Crystal record: CuPO3 (P42/mnm)

CuPO3 was built from CuPS3 (P42/mnm) by replacing S by O.

Method
VASP relaxed the cell in PBEsol, with PBE PAW potentials (O, P, Cu), a 520 eV cutoff, Gaussian smearing of 0.1 eV. That geometry also served for the hybrid HSE06 (VASP) and the hybrid SCAN0 (VASP). A copy was also relaxed with the machine-learned potential MACE-MPA-0.

Computing times, on virtual CPUs of a shared Intel Xeon server
Method | k-points | One run
PBEsol (VASP) | 5×5×2 | 86 s on 4 CPUs
SCAN0 (VASP) | 3×3×1 | 3.6 min on 4 CPUs
HSE06 (VASP) | 3×3×1 | 5.8 min on 4 CPUs
MACE-MPA-0 | n/a | under 1 s on 1 CPU
One run is the wall time to compute the 20-atom cell from scratch, at fixed geometry with those k-points, plus any analysis of its bands, orbitals and charges, which differs between methods.

A machine-learned potential finds that this structure, once disturbed, distorts and gains at least 11 meV per atom. Relaxed with PBEsol (GPAW) in place of PBEsol (VASP), this cell has proportions that differ by 14%, so its geometry is uncertain. The formation energy's elemental references include orthorhombic P. SCAN0 is a global hybrid on the meta-GGA SCAN. SCAN0 typically makes a semiconductor's gap 0.7 eV too wide.

Structure
The crystal is tetragonal, P42/mnm (No. 136), with a = 4.601 Å, c = 12.677 Å. Its sites are P 4e (0, 0, 0.0932); O 4f (0.175, 0.175, 0), 8j (0.301, 0.301, 0.3455); Cu 4d (0, 1/2, 1/4). Cu has 4 O at 2.05 Å; P has 4 O at 1.51 to 1.64 Å.

Stability
At 0 K, MACE-MPA-0 finds almost no stiffness against one strain.

Properties
Property | Method and value
Band gap (eV) | PBEsol gives 0.41, HSE06 gives 2.40, SCAN0 gives 3.28
Formation energy (eV/atom) | PBEsol gives −1.502, MACE-MPA-0 gives −1.604
Volume per atom (Å³) | PBEsol gives 13.42, MACE-MPA-0 gives 14.79
Harmonic-mean electron mass (m_e) | PBEsol gives 0.509

In PBEsol the valence edge is mainly Cu d; the conduction edge is mainly O s and Cu s. In GPAW, PBEsol gives a band gap of 0.51 eV and a volume per atom of 12.43 Å³. HLE16 in the program VASP disagrees on the harmonic-mean electron mass, giving 0.661 m_e. r2SCAN in the program VASP has no result, as it relaxes the crystal to another structure.